Monoclinic Ga4Al3In3P4Sb6 from first principles

Ga4Al3In3P4Sb6 was derived from Ga2Al3P2Sb3 (R3m; itself made from AlSb by substitution) by replacing 50% of the Al by In in an ordered pattern.

r2SCAN: meta-GGA DFT (VASP), gave the structure
G0W0@r2SCAN: many-body GW (VASP), at the r2SCAN geometry

Computing times, on virtual CPUs of a shared Intel Xeon server
Method | k-points | One run
r2SCAN (VASP) | 5×3×5 | 3.4 min on 12 CPUs
HSE06 (VASP) | 3×2×3 | 11 min on 16 CPUs
G0W0@r2SCAN (VASP) | 2×1×2 | 7.9 min on 16 CPUs
evGW0@r2SCAN (VASP) | 2×1×2 | 16 min on 16 CPUs
One run is the wall time to compute the 20-atom cell from scratch, at fixed geometry with those k-points, plus any analysis of its bands, orbitals and charges, which differs between methods.

The G0W0@r2SCAN gap is rough, as its basis and k-mesh aren't fully converged. Spin-orbit coupling is left out of the properties listed below, though the crystal holds Sb. The formation energy's elemental references include orthorhombic P.

The crystal is monoclinic (Cm). Its primitive cell in POSCAR format:
Ga4Al3In3P4Sb6
1.0
-4.2472 0 0
0 -7.3384 -0.0035
2.1236 1.2312 17.3828
In Al P Ga Sb
3 3 4 4 6
Direct
0.001 0.9951 0.002
0.8929 0.2995 0.7858
0.198 0.3975 0.3959
0.5023 0.505 0.0045
0.391 0.7973 0.782
0.6955 0.9001 0.3909
0.3708 0.1085 0.7416
0.8714 0.6407 0.7427
0.1765 0.738 0.353
0.6749 0.2117 0.3498
0.3026 0.0944 0.6051
0.8033 0.6078 0.6065
0.1083 0.7024 0.2166
0.6068 0.2019 0.2136
0.9742 0.3367 0.9485
0.4677 0.809 0.9355
0.773 0.9255 0.5461
0.2789 0.4256 0.5578
0.0811 0.0248 0.1622
0.5799 0.5286 0.1598

At 0 K, the machine-learned potential PET-OMat-S finds no imaginary vibration in a supercell of 40 atoms.

Property | r2SCAN | G0W0@r2SCAN
Band gap (eV) | 0.30 | 0.74
Formation energy (eV/atom) | −0.300 | n/a
Volume per atom (Å³) | 27.09 | n/a
Harmonic-mean electron mass (m_e) | 0.121 | n/a

In r2SCAN the valence edge is mainly Sb p; the conduction edge is mainly P s and In s. The self-consistent evGW0@r2SCAN in the program VASP gives a band gap of 0.80 eV. Local-orbital PBEsol in the program SIESTA disagrees on the band gap, giving 0.00 eV. optPBE-vdW typically makes a semiconductor's gap 1.0 eV too narrow. OptPBE-vdW in the program VASP disagrees on the band gap, giving 0.00 eV.